Relaxed structures: IrCoAl4

A uniaxial stress strained IrCoAl4 along [100]. Positive strain is tensile. Indices refer to the conventional cell of the ordered crystal (Cmmm). On the tetragonal axes of the simpler crystal in which Co and Ir aren't told apart, [100] is of the type <001>. The atoms and the rest of the lattice relaxed, so that the only stress is the imposed one.

IrCoAl4 (Cmmm), -1.5% uniaxial strain along [100], relaxed in PBEsol (Quantum ESPRESSO):
{"group": "Cmmm", "cell": {"a": 5.336, "b": 8.409, "c": 4.185}, "sites": [["Al", "4e", 0.25, 0.25, 0], ["Al", "4h", 0.2401, 0.5, 0.5], ["Co", "2b", 0, 0.5, 0], ["Ir", "2a", 0, 0, 0]]}

IrCoAl4 (Cmmm), -0.75% uniaxial strain along [100], relaxed in PBEsol (Quantum ESPRESSO):
{"group": "Cmmm", "cell": {"a": 5.377, "b": 8.395, "c": 4.177}, "sites": [["Al", "4e", 0.25, 0.25, 0], ["Al", "4h", 0.2398, 0.5, 0.5], ["Co", "2b", 0, 0.5, 0], ["Ir", "2a", 0, 0, 0]]}

IrCoAl4 (Cmmm), +0.75% uniaxial strain along [100], relaxed in PBEsol (Quantum ESPRESSO):
{"group": "Cmmm", "cell": {"a": 5.458, "b": 8.365, "c": 4.161}, "sites": [["Al", "4e", 0.25, 0.25, 0], ["Al", "4h", 0.2391, 0.5, 0.5], ["Co", "2b", 0, 0.5, 0], ["Ir", "2a", 0, 0, 0]]}

IrCoAl4 (Cmmm), +1.5% uniaxial strain along [100], relaxed in PBEsol (Quantum ESPRESSO):
{"group": "Cmmm", "cell": {"a": 5.499, "b": 8.351, "c": 4.153}, "sites": [["Al", "4e", 0.25, 0.25, 0], ["Al", "4h", 0.2388, 0.5, 0.5], ["Co", "2b", 0, 0.5, 0], ["Ir", "2a", 0, 0, 0]]}

IrCoAl4 (Cmmm), +1.5% uniaxial strain along [100], other dimensions held, relaxed in PBEsol (Quantum ESPRESSO):
{"group": "Cmmm", "cell": {"a": 5.499, "b": 8.38, "c": 4.169}, "sites": [["Al", "4e", 0.25, 0.25, 0], ["Al", "4h", 0.2391, 0.5, 0.5], ["Co", "2b", 0, 0.5, 0], ["Ir", "2a", 0, 0, 0]]}
